Relaxed structures: BaPbO3

One point defect at a time was put into BaPbO3: O vacancy (4-fold site); Pb vacancy; H interstitial. The perfect cell has 30 atoms. Its lattice was held, and the atoms relaxed.

A neutral O vacancy (4-fold site) in BaPbO3 (Imma), 30-atom cell, relaxed in r2SCAN (VASP):
{"group": "C2", "cell": {"a": 19.166, "b": 8.547, "c": 6.128, "beta": 108.65}, "sites": [["Ba", "4c", 0.0846, 0.1522, 0.317], ["Ba", "4c", 0.0874, 0.6741, 0.3227], ["Ba", "4c", 0.2436, 0.169, 0.9886], ["O", "2a", 0, 0.4301, 0], ["O", "2a", 0, 0.8958, 0], ["O", "2b", 0, 0.9715, 0.5], ["O", "4c", 0.0707, 0.6709, 0.7493], ["O", "4c", 0.0896, 0.1624, 0.8863], ["O", "4c", 0.1507, 0.3925, 0.6008], ["O", "4c", 0.1626, 0.94, 0.6392], ["O", "4c", 0.1733, 0.8808, 0.1562], ["O", "4c", 0.1733, 0.4574, 0.1409], ["O", "4c", 0.2464, 0.1651, 0.4325], ["Pb", "4c", 0.0833, 0.9147, 0.824], ["Pb", "4c", 0.0837, 0.4196, 0.8292], ["Pb", "4c", 0.2476, 0.4157, 0.4947]]}

A neutral O vacancy (4-fold site) in BaPbO3 (Imma), 30-atom cell, relaxed in PBEsol (VASP):
{"group": "C2", "cell": {"a": 19.077, "b": 8.516, "c": 6.114, "beta": 108.69}, "sites": [["Ba", "4c", 0.0837, 0.1825, 0.8524], ["Ba", "4c", 0.0877, 0.6601, 0.8536], ["Ba", "4c", 0.2414, 0.1645, 0.4989], ["O", "2a", 0, 0.4417, 0], ["O", "2a", 0, 0.899, 0], ["O", "2b", 0, 0.3566, 0.5], ["O", "4c", 0.0687, 0.6644, 0.3984], ["O", "4c", 0.0885, 0.1699, 0.2878], ["O", "4c", 0.1481, 0.9447, 0.7026], ["O", "4c", 0.1616, 0.3887, 0.6884], ["O", "4c", 0.1741, 0.456, 0.1947], ["O", "4c", 0.1747, 0.8711, 0.2096], ["O", "4c", 0.2468, 0.1686, 0.0692], ["Pb", "4c", 0.0832, 0.42, 0.3438], ["Pb", "4c", 0.0843, 0.9129, 0.3374], ["Pb", "4c", 0.2474, 0.9182, 0.9994]]}

A neutral Pb vacancy in BaPbO3 (Imma), 30-atom cell, spin-polarized, relaxed in r2SCAN (VASP):
{"group": "C2/m", "cell": {"a": 10.516, "b": 18.16, "c": 6.128, "beta": 125.64}, "sites": [["Ba", "4i", 0.2404, 0.5, 0.2291], ["Ba", "8j", 0.2407, 0.3457, 0.7341], ["O", "4i", 0.2366, 0, 0.194], ["O", "8j", 0.0165, 0.4192, 0.2218], ["O", "8j", 0.0352, 0.0859, 0.2871], ["O", "8j", 0.0504, 0.2518, 0.3086], ["O", "8j", 0.247, 0.1703, 0.8206], ["Pb", "2a", 0, 0, 0], ["Pb", "4g", 0, 0.324, 0], ["Pb", "4h", 0, 0.1676, 0.5]]}

A neutral Pb vacancy in BaPbO3 (Imma), 30-atom cell, spin-polarized, relaxed in PBEsol (VASP):
{"group": "C2/m", "cell": {"a": 10.484, "b": 18.07, "c": 6.114, "beta": 125.68}, "sites": [["Ba", "4i", 0.2312, 0, 0.2238], ["Ba", "8j", 0.236, 0.1537, 0.7274], ["O", "4i", 0.238, 0.5, 0.1809], ["O", "8j", 0.02, 0.0837, 0.2394], ["O", "8j", 0.0486, 0.4156, 0.3011], ["O", "8j", 0.055, 0.2499, 0.3101], ["O", "8j", 0.2465, 0.3328, 0.828], ["Pb", "2b", 0, 0.5, 0], ["Pb", "4g", 0, 0.1753, 0], ["Pb", "4h", 0, 0.3338, 0.5]]}

A neutral H interstitial in BaPbO3 (Imma), 30-atom cell, relaxed in r2SCAN (VASP):
31
Lattice="-4.3642 0 -4.3016 0 -8.5467 0 -4.1918 4.2734 8.6178" pbc="T T T"
Pb -4.329 -2.141 -2.183
O -4.655 -0.002 -2.19
Pb -4.32 -6.417 -2.092
O -4.001 -4.276 -2.082
O -2.242 -1.862 -1.734
O -0.227 -6.366 0.041
Ba -2.14 -4.302 -0.027
O -4.639 -2.084 0.001
Ba -6.45 -0.072 0.009
O -3.95 -6.451 0.058
Ba -6.419 -4.165 0.075
Ba -2.141 0.042 0.065
O -2.103 -2.414 1.863
O -6.428 1.89 1.975
O -4.564 -4.293 2.137
Pb -4.247 -2.137 2.141
Pb -4.132 -6.394 2.196
O -3.944 0.015 2.228
O -6.414 -1.919 2.398
O -2.054 -6.139 2.603
H -6.503 2.021 2.94
Ba -6.417 -4.175 4.305
O -4 -2.157 4.31
O -8.088 2.088 4.259
O -4.722 2.151 4.291
Ba -6.394 -0.159 4.413
O -6.363 -2.387 6.267
O -4.505 0.012 6.425
Pb -4.386 2.15 6.439
O -3.911 -4.304 6.484
Pb -4.207 -2.146 6.488

A neutral H interstitial in BaPbO3 (Imma), 30-atom cell, relaxed in PBEsol (VASP):
31
Lattice="-4.3545 0 -4.292 0 -8.5162 0 -4.1651 4.2581 8.581" pbc="T T T"
Pb -4.309 -2.13 -2.192
O -4.686 -0.002 -2.192
Pb -4.314 -6.394 -2.086
O -3.957 -4.261 -2.083
O -2.234 -1.853 -1.673
Ba -2.129 -4.28 -0.056
O -0.279 -6.337 0.042
O -4.662 -2.064 -0.012
O -3.854 -6.413 0.053
Ba -6.393 -4.122 0.075
Ba -2.127 0.052 0.071
O -2.087 -2.441 1.824
O -6.401 1.857 1.958
O -4.579 -4.272 2.118
Pb -4.222 -2.124 2.119
Pb -4.111 -6.365 2.185
O -3.881 0.016 2.212
O -6.389 -1.904 2.409
O -2.045 -6.13 2.699
H -6.491 1.991 2.941
Ba -6.39 -4.158 4.244
O -8.002 2.081 4.219
O -3.943 -2.14 4.284
Ba -2.083 -0.072 4.289
O -4.766 2.141 4.262
Ba -6.366 -0.165 4.393
O -6.339 -2.403 6.186
O -3.849 -4.284 6.448
O -4.516 0.011 6.383
Pb -4.362 2.149 6.397
Pb -4.191 -2.137 6.455
